Computed properties of ZnHfO3 (R-3)

ZnHfO3 was built from ZnTiO3 (R-3) by replacing Ti by Hf.

Method
r2SCAN: meta-GGA DFT (our DFT code), gave the structure
HSE06: hybrid DFT (VASP), at the r2SCAN geometry
PBEsol: plane-wave DFT (our DFT code), relaxed for itself
PBEsol+U: plane-wave DFT (Quantum ESPRESSO; U = 3.5 eV on Ti 3d and 6 eV on Zn 3d with ortho-atomic projectors), at the r2SCAN geometry

Computing times, on virtual CPUs of a shared AMD EPYC server
Method | k-points | One run
r2SCAN (our DFT code) | 6×6×6 | 28 s on 1 CPU
PBEsol (our DFT code) | 6×6×6 | 18 s on 1 CPU
PBEsol+U (Quantum ESPRESSO) | 6×6×6 | not given
r2SCAN+rVV10 (our DFT code) | 6×6×6 | 28 s on 1 CPU
TASK (VASP) | 6×6×6 | not given
PBE0 (VASP) | 3×3×3 | not given
HSE06 (VASP) | 3×3×3 | not given
HSE06+BSE (VASP) | 5×5×5 | not given
One run is the wall time to compute the 10-atom cell from scratch, at fixed geometry with those k-points, plus any analysis of its bands, orbitals and charges, which differs between methods. The time of a method with +BSE in its name includes its semilocal bands and screening, but not the run whose gap it borrows.

Structure
data_ZnHfO3
_symmetry_space_group_name_H-M 'R-3'
_symmetry_Int_Tables_number 148
_cell_length_a 5.334
_cell_length_b 5.334
_cell_length_c 14.038
_cell_angle_alpha 90
_cell_angle_beta 90
_cell_angle_gamma 120
loop_
_atom_site_label
_atom_site_fract_x
_atom_site_fract_y
_atom_site_fract_z
O1 0.0058 0.3055 0.2522
Hf1 0 0 0.3543
Zn1 0 0 0.1378

Hf has 6 O at 2.03 to 2.16 Å; Zn has 6 O at 2.05 to 2.28 Å.

Properties
Property | Method and value
Band gap (eV) | r2SCAN gives 4.61, HSE06 gives 5.75, PBEsol gives 3.89, PBEsol+U gives 4.08
Formation energy (eV/atom) | r2SCAN gives −2.821, PBEsol gives −2.607
Volume per atom (Å³) | r2SCAN gives 11.53, PBEsol gives 11.44
Mean static permittivity | r2SCAN gives 19.7, PBEsol gives 20.9
Bulk modulus (GPa) | PBEsol gives 169
Harmonic-mean electron mass (m_e) | r2SCAN gives 0.410, PBEsol gives 0.387

In r2SCAN the gap is indirect; the valence edge is mainly O p; the conduction edge is mainly Zn s and O s. TASK in the program VASP disagrees on the harmonic-mean electron mass, giving 1.716 m_e. Excitons were added by the Bethe-Salpeter equation (HSE06+BSE, in VASP), on PBEsol bands moved rigidly to the gap of HSE06. The equation's k-mesh and limited bands can put its refractive index 5% off, or 10% near the absorption edge. HSE06's gap is often 1 to 3 eV too narrow in a wide-gap crystal, and about 1 eV in a thin film, which puts the excitons too low by as much, and an index up to 15% too high. In HSE06+BSE, the mean refractive index at 589 nm is 2.16.

Stability
At 0 K, r2SCAN finds no imaginary vibration at the zone centre.